Relaxed structures: BaCu2O2

In BaCu2O2, one Ba atom in 6 was replaced by K, Sr or Cs. All runs used one cell of 30 atoms, in which the atoms and the lattice relaxed.

K substituting for Ba in BaCu2O2 (I41/amd), 1 in 6, relaxed in r2SCAN (VASP):
{"group": "F222", "cell": {"a": 8.137, "b": 9.966, "c": 24.424}, "sites": [["Ba", "4c", 0.25, 0.25, 0.25], ["Ba", "8g", 0, 0, 0.3323], ["Ba", "8h", 0.25, 0.25, 0.577], ["Cu", "16k", 0.1196, 0.1076, 0.4583], ["Cu", "16k", 0.1242, 0.1208, 0.1262], ["Cu", "16k", 0.1273, 0.1283, 0.7919], ["K", "4a", 0, 0, 0], ["O", "8f", 0, 0.2245, 0.5], ["O", "8i", 0.25, 0.0135, 0.75], ["O", "16k", 0.0001, 0.2382, 0.1661], ["O", "16k", 0.2438, 0.0072, 0.4119]]}

K substituting for Ba in BaCu2O2 (I41/amd), 1 in 6, relaxed in PBEsol (VASP) (doubtful: it relaxed to a cell whose proportions differ from the given one's by over 8%):
{"group": "F222", "cell": {"a": 8.071, "b": 9.874, "c": 24.245}, "sites": [["Ba", "4c", 0.25, 0.25, 0.25], ["Ba", "8g", 0, 0, 0.3326], ["Ba", "8h", 0.25, 0.25, 0.5769], ["Cu", "16k", 0.1205, 0.1125, 0.4577], ["Cu", "16k", 0.125, 0.1219, 0.1263], ["Cu", "16k", 0.1271, 0.1271, 0.7919], ["K", "4a", 0, 0, 0], ["O", "8f", 0, 0.2284, 0.5], ["O", "8i", 0.25, 0.0116, 0.75], ["O", "16k", 0.0007, 0.239, 0.8338], ["O", "16k", 0.2428, 0.0075, 0.4118]]}
